Trigonal NbCo2NiSi5 from first principles

This crystal was derived from HfCo2NiSi5 (P3m1; itself made from CoSi2 by substitution) by replacing Hf by Nb.

Method
VASP relaxed the cell in r2SCAN, with PBE PAW potentials (Si, Co, Ni, Nb_sv), a 450 eV cutoff, Gaussian smearing of 0.1 eV. A copy was also relaxed with PBEsol (VASP) and the machine-learned potential MACE-MPA-0.

Computing times, on virtual CPUs of a shared AMD EPYC server
Method | k-points | One run
r2SCAN (VASP) | 10×10×4 | not given
r2SCAN (GPAW) | 10×10×4 | 3 min on 8 CPUs
PBEsol (VASP) | 10×10×4 | not given
OFR2 (VASP) | 10×10×4 | not given
r2SCAN+rVV10 (VASP) | 10×10×4 | not given
HSE06 (VASP) | 10×10×4 | not given
MACE-MPA-0 | n/a | under 1 s on 1 CPU
One run is the wall time to compute the 9-atom cell from scratch, at fixed geometry with those k-points, plus any analysis of its bands, orbitals and charges, which differs between methods. HSE06 (VASP) takes its exact exchange from every second k-point along each axis.

The properties listed below are for a state with no moment on Co or Ni. The density of states is a broadened average over interpolated bands, and can be 20% or more from the value at the Fermi level itself.

Structure
The crystal is trigonal (P3m1). Its primitive cell in extended XYZ format, in Å:
9
Lattice="0 3.3145 1.9136 0 -3.3145 1.9136 9.5316 0 0" pbc="T T T"
Si 7.041 0 0
Si 3.998 1.105 1.914
Si 5.539 -1.105 1.914
Si 0.848 -1.105 1.914
Si 2.392 0 0
Co 0.107 0 0
Co 6.272 1.105 1.914
Ni 3.184 -1.105 1.914
Nb 8.746 1.105 1.914

Stability
At 0 K, MACE-MPA-0 finds no imaginary vibration in a supercell of 36 atoms.

Properties
Method | Formation energy (eV/atom) | Volume per atom (Å³) | Bulk modulus (GPa) | Density of states at E_F (states/eV per atom)
r2SCAN | −0.430 | 13.43 | n/a | 0.22
PBEsol | −0.543 | 13.38 | n/a | 0.24
MACE-MPA-0 | −0.414 | 13.90 | 175 | n/a

It has no band gap in r2SCAN. It has none in HSE06 either.